Relaxed structures: HfO2

Films of HfO2 were cut with (100) or (101) faces. Each has the bulk's composition, and bare surfaces. The in-plane lattice was held at the bulk's, and all atoms relaxed.

The (101) surface of HfO2 (P42/nmc), 11.7 Å film, relaxed in PBEsol (VASP):
24
Lattice="6.2404 0 0 0 3.5522 0 0 0 23.5002" pbc="T T F"
O 6.216 0 6.577
O 3.382 1.776 6.746
Hf 4.32 0 7.383
Hf 1.111 1.776 7.486
O 2.024 0 8.057
O 5.474 1.776 8.28
O 4.129 0 9.447
O 1.34 1.776 9.661
Hf 2.241 0 10.26
Hf 5.309 1.776 10.327
O 6.214 0 10.9
O 3.421 1.776 11.142
O 2.07 0 12.358
O 5.518 1.776 12.6
Hf 0.183 0 13.173
Hf 3.251 1.776 13.24
O 4.152 0 13.839
O 1.362 1.776 14.053
O 0.018 0 15.22
O 3.468 1.776 15.443
Hf 4.38 0 16.014
Hf 1.172 1.776 16.117
O 2.11 0 16.755
O 5.516 1.776 16.923
